Relaxed structures: NaAlSi

In NaAlSi, every Al atom was replaced by Ga or In. Each began in the structure of NaAlSi, and the atoms and the lattice relaxed within its symmetry.

NaAlSi (P4/nmm), relaxed in WC (SIESTA):
{"group": "P4/nmm", "origin": 2, "cell": {"a": 4.122, "c": 7.304}, "sites": [["Al", "2a", 0.25, 0.75, 0], ["Na", "2c", 0.25, 0.25, 0.3618], ["Si", "2c", 0.25, 0.25, 0.7895]]}

NaGaSi (P4/nmm), relaxed in PBEsol (VASP):
{"group": "P4/nmm", "origin": 2, "cell": {"a": 4.115, "c": 7.274}, "sites": [["Ga", "2a", 0.25, 0.75, 0], ["Na", "2c", 0.25, 0.25, 0.3601], ["Si", "2c", 0.25, 0.25, 0.7882]]}

NaGaSi (P4/nmm), relaxed in LDA (Quantum ESPRESSO):
{"group": "P4/nmm", "origin": 2, "cell": {"a": 4.079, "c": 7.128}, "sites": [["Ga", "2a", 0.25, 0.75, 0], ["Na", "2c", 0.25, 0.25, 0.3596], ["Si", "2c", 0.25, 0.25, 0.7861]]}

NaGaSi (P4/nmm), relaxed in WC (SIESTA):
{"group": "P4/nmm", "origin": 2, "cell": {"a": 4.144, "c": 7.301}, "sites": [["Ga", "2a", 0.25, 0.75, 0], ["Na", "2c", 0.25, 0.25, 0.3592], ["Si", "2c", 0.25, 0.25, 0.7877]]}

NaInSi (P4/nmm), relaxed in LDA (Quantum ESPRESSO):
{"group": "P4/nmm", "origin": 2, "cell": {"a": 4.375, "c": 7.285}, "sites": [["In", "2a", 0.25, 0.75, 0], ["Na", "2c", 0.25, 0.25, 0.3611], ["Si", "2c", 0.25, 0.25, 0.7695]]}

NaInSi (P4/nmm), relaxed in WC (SIESTA):
{"group": "P4/nmm", "origin": 2, "cell": {"a": 4.445, "c": 7.457}, "sites": [["In", "2a", 0.25, 0.75, 0], ["Na", "2c", 0.25, 0.25, 0.3612], ["Si", "2c", 0.25, 0.25, 0.7715]]}

NaInSi (P4/nmm), held on the lattice of NaAlSi, relaxed in PBEsol (VASP):
{"group": "P4/nmm", "origin": 2, "cell": {"a": 4.106, "c": 7.297}, "sites": [["In", "2a", 0.25, 0.75, 0], ["Na", "2c", 0.25, 0.25, 0.3633], ["Si", "2c", 0.25, 0.25, 0.7594]]}

NaInSi (P4/nmm), held on the lattice of NaAlSi, relaxed in LDA (Quantum ESPRESSO):
{"group": "P4/nmm", "origin": 2, "cell": {"a": 4.062, "c": 7.193}, "sites": [["In", "2a", 0.25, 0.75, 0], ["Na", "2c", 0.25, 0.25, 0.3623], ["Si", "2c", 0.25, 0.25, 0.7563]]}

NaInSi (P4/nmm), held on the lattice of NaAlSi, relaxed in WC (SIESTA):
{"group": "P4/nmm", "origin": 2, "cell": {"a": 4.122, "c": 7.304}, "sites": [["In", "2a", 0.25, 0.75, 0], ["Na", "2c", 0.25, 0.25, 0.362], ["Si", "2c", 0.25, 0.25, 0.7581]]}
